Relaxed structures: CdZnSe2

In CdZnSe2, every Zn atom was replaced by Mg or Pb. Each began in the structure of CdZnSe2, and the atoms and the lattice relaxed within its symmetry.

CdZnSe2 (Pmc21), relaxed in SG4 (VASP):
{"group": "Pmc2_1", "cell": {"a": 4.117, "b": 7.207, "c": 6.786}, "sites": [["Cd", "2b", 0.5, 0.3288, 0.5], ["Se", "2a", 0, 0.1492, 0.6445], ["Se", "2b", 0.5, 0.3206, 0.1117], ["Zn", "2a", 0, 0.1624, 0.0049]]}

CdZnSe2 (Pmc21), relaxed in r2SCAN+SOC (our DFT code):
{"group": "Pmc2_1", "cell": {"a": 4.141, "b": 7.251, "c": 6.833}, "sites": [["Cd", "2b", 0.5, 0.3288, 0.5002], ["Se", "2a", 0, 0.149, 0.6444], ["Se", "2b", 0.5, 0.3205, 0.112], ["Zn", "2a", 0, 0.1622, 0.0045]]}

CdZnSe2 (Pmc21), relaxed in HSE12s (our DFT code):
{"group": "Pmc2_1", "cell": {"a": 4.164, "b": 7.272, "c": 6.848}, "sites": [["Cd", "2b", 0.5, 0.3294, 0.501], ["Se", "2a", 0, 0.1508, 0.6426], ["Se", "2b", 0.5, 0.3209, 0.1132], ["Zn", "2a", 0, 0.1624, 0.0043]]}

CdMgSe2 (Pmc21), relaxed in HSE06 (our DFT code):
{"group": "Pmc2_1", "cell": {"a": 4.291, "b": 7.406, "c": 6.963}, "sites": [["Cd", "2b", 0.5, 0.3314, 0.5029], ["Mg", "2a", 0, 0.1666, 0.0044], ["Se", "2a", 0, 0.1595, 0.6337], ["Se", "2b", 0.5, 0.327, 0.1201]]}

CdMgSe2 (Pmc21), relaxed in SG4 (VASP):
{"group": "Pmc2_1", "cell": {"a": 4.269, "b": 7.353, "c": 6.91}, "sites": [["Cd", "2b", 0.5, 0.3313, 0.5027], ["Mg", "2a", 0, 0.167, 0.0049], ["Se", "2a", 0, 0.1604, 0.6332], ["Se", "2b", 0.5, 0.3276, 0.1204]]}

CdMgSe2 (Pmc21), relaxed in LDA (GPAW):
{"group": "Pmc2_1", "cell": {"a": 4.213, "b": 7.249, "c": 6.839}, "sites": [["Cd", "2b", 0.5, 0.3315, 0.5026], ["Mg", "2a", 0, 0.1678, 0.0041], ["Se", "2a", 0, 0.1612, 0.6323], ["Se", "2b", 0.5, 0.3287, 0.1221]]}

CdMgSe2 (Pmc21), relaxed in r2SCAN+SOC (our DFT code):
{"group": "Pmc2_1", "cell": {"a": 4.283, "b": 7.392, "c": 6.956}, "sites": [["Cd", "2b", 0.5, 0.3315, 0.5027], ["Mg", "2a", 0, 0.1667, 0.0043], ["Se", "2a", 0, 0.1593, 0.634], ["Se", "2b", 0.5, 0.3269, 0.1201]]}

CdMgSe2 (Pmc21), relaxed in HSE12s (our DFT code):
{"group": "Pmc2_1", "cell": {"a": 4.286, "b": 7.4, "c": 6.954}, "sites": [["Cd", "2b", 0.5, 0.3314, 0.5029], ["Mg", "2a", 0, 0.1665, 0.0044], ["Se", "2a", 0, 0.1594, 0.6337], ["Se", "2b", 0.5, 0.327, 0.12]]}

CdPbSe2 (Pmc21), unstable to distortion according to a learned potential, relaxed in SG4 (VASP):
{"group": "Pmc2_1", "cell": {"a": 4.36, "b": 9.088, "c": 6.357}, "sites": [["Cd", "2b", 0.5, 0.3417, 0.5188], ["Pb", "2a", 0, 0.1735, 0.0478], ["Se", "2a", 0, 0.1861, 0.5971], ["Se", "2b", 0.5, 0.3713, 0.0975]]}

CdPbSe2 (Pmc21), unstable to distortion according to a learned potential, relaxed in LDA (GPAW):
{"group": "Pmc2_1", "cell": {"a": 4.27, "b": 8.951, "c": 6.351}, "sites": [["Cd", "2b", 0.5, 0.3425, 0.5156], ["Pb", "2a", 0, 0.1721, 0.044], ["Se", "2a", 0, 0.1873, 0.5997], ["Se", "2b", 0.5, 0.3724, 0.1018]]}

CdPbSe2 (Pmc21), unstable to distortion according to a learned potential, relaxed in r2SCAN+SOC (our DFT code):
{"group": "Pmc2_1", "cell": {"a": 4.316, "b": 9.283, "c": 6.64}, "sites": [["Cd", "2b", 0.5, 0.3491, 0.5139], ["Pb", "2a", 0, 0.1775, 0.0307], ["Se", "2a", 0, 0.199, 0.6078], ["Se", "2b", 0.5, 0.3709, 0.1087]]}

CdPbSe2 (Pmc21), unstable to distortion according to a learned potential, relaxed in HSE12s (our DFT code):
{"group": "Pmc2_1", "cell": {"a": 4.353, "b": 9.222, "c": 6.651}, "sites": [["Cd", "2b", 0.5, 0.3483, 0.5134], ["Pb", "2a", 0, 0.178, 0.0309], ["Se", "2a", 0, 0.1994, 0.6079], ["Se", "2b", 0.5, 0.3697, 0.1088]]}
